Relaxed structures: VNi7

One point defect at a time was put into VNi7: Ni vacancy (next to 12 Ni); V-on-Ni antisite (next to 12 Ni). The perfect cell has 32 atoms. Its lattice was held, and the atoms relaxed.

VNi7 (Fm-3m), spin-polarized, relaxed in SOGGA (VASP):
{"group": "Fm-3m", "cell": {"a": 6.949}, "sites": [["Ni", "4b", 0, 0, 0.5], ["Ni", "24d", 0, 0.25, 0.25], ["V", "4a", 0, 0, 0]]}

VNi7 (Fm-3m), spin-polarized, relaxed in r2SCAN+rVV10 (our DFT code) (doubtful):
{"group": "Fm-3m", "cell": {"a": 6.976}, "sites": [["Ni", "4b", 0, 0, 0.5], ["Ni", "24d", 0, 0.25, 0.25], ["V", "4a", 0, 0, 0]]}

A neutral Ni vacancy (next to 12 Ni) in VNi7 (Fm-3m), 32-atom cell, spin-polarized, relaxed in r2SCAN (our DFT code) (doubtful):
{"group": "Pm-3m", "cell": {"a": 7.0}, "sites": [["Ni", "3d", 0, 0, 0.5], ["Ni", "12i", 0, 0.2508, 0.2508], ["Ni", "12j", 0.2527, 0.2527, 0.5], ["V", "1a", 0, 0, 0], ["V", "3c", 0, 0.5, 0.5]]}

A neutral Ni vacancy (next to 12 Ni) in VNi7 (Fm-3m), 32-atom cell, spin-polarized, relaxed in PBEsol (our DFT code):
{"group": "Pm-3m", "cell": {"a": 6.967}, "sites": [["Ni", "3d", 0, 0, 0.5], ["Ni", "12i", 0, 0.2505, 0.2505], ["Ni", "12j", 0.2523, 0.2523, 0.5], ["V", "1a", 0, 0, 0], ["V", "3c", 0, 0.5, 0.5]]}

A neutral Ni vacancy (next to 12 Ni) in VNi7 (Fm-3m), 32-atom cell, spin-polarized, relaxed in SOGGA (VASP):
{"group": "Pm-3m", "cell": {"a": 6.949}, "sites": [["Ni", "3d", 0, 0, 0.5], ["Ni", "12i", 0, 0.2505, 0.2505], ["Ni", "12j", 0.2523, 0.2523, 0.5], ["V", "1a", 0, 0, 0], ["V", "3c", 0, 0.5, 0.5]]}

A neutral Ni vacancy (next to 12 Ni) in VNi7 (Fm-3m), 32-atom cell, spin-polarized, relaxed in r2SCAN+rVV10 (our DFT code) (doubtful):
{"group": "Pm-3m", "cell": {"a": 6.976}, "sites": [["Ni", "3d", 0, 0, 0.5], ["Ni", "12i", 0, 0.2508, 0.2508], ["Ni", "12j", 0.2528, 0.2528, 0.5], ["V", "1a", 0, 0, 0], ["V", "3c", 0, 0.5, 0.5]]}

A neutral V-on-Ni antisite (next to 12 Ni) in VNi7 (Fm-3m), 32-atom cell, spin-polarized, relaxed in r2SCAN (our DFT code):
{"group": "Pm-3m", "cell": {"a": 7.0}, "sites": [["Ni", "3d", 0, 0, 0.5], ["Ni", "12i", 0, 0.25, 0.25], ["Ni", "12j", 0.2506, 0.2506, 0.5], ["V", "1a", 0, 0, 0], ["V", "1b", 0.5, 0.5, 0.5], ["V", "3c", 0, 0.5, 0.5]]}

A neutral V-on-Ni antisite (next to 12 Ni) in VNi7 (Fm-3m), 32-atom cell, spin-polarized, relaxed in PBEsol (our DFT code):
{"group": "Pm-3m", "cell": {"a": 6.967}, "sites": [["Ni", "3d", 0, 0, 0.5], ["Ni", "12i", 0, 0.25, 0.25], ["Ni", "12j", 0.2506, 0.2506, 0.5], ["V", "1a", 0, 0, 0], ["V", "1b", 0.5, 0.5, 0.5], ["V", "3c", 0, 0.5, 0.5]]}

A neutral V-on-Ni antisite (next to 12 Ni) in VNi7 (Fm-3m), 32-atom cell, spin-polarized, relaxed in SOGGA (VASP):
{"group": "Pm-3m", "cell": {"a": 6.949}, "sites": [["Ni", "3d", 0, 0, 0.5], ["Ni", "12i", 0, 0.25, 0.25], ["Ni", "12j", 0.2504, 0.2504, 0.5], ["V", "1a", 0, 0, 0], ["V", "1b", 0.5, 0.5, 0.5], ["V", "3c", 0, 0.5, 0.5]]}

A neutral V-on-Ni antisite (next to 12 Ni) in VNi7 (Fm-3m), 32-atom cell, spin-polarized, relaxed in r2SCAN+rVV10 (our DFT code):
{"group": "Pm-3m", "cell": {"a": 6.976}, "sites": [["Ni", "3d", 0, 0, 0.5], ["Ni", "12i", 0, 0.2499, 0.2499], ["Ni", "12j", 0.2505, 0.2505, 0.5], ["V", "1a", 0, 0, 0], ["V", "1b", 0.5, 0.5, 0.5], ["V", "3c", 0, 0.5, 0.5]]}
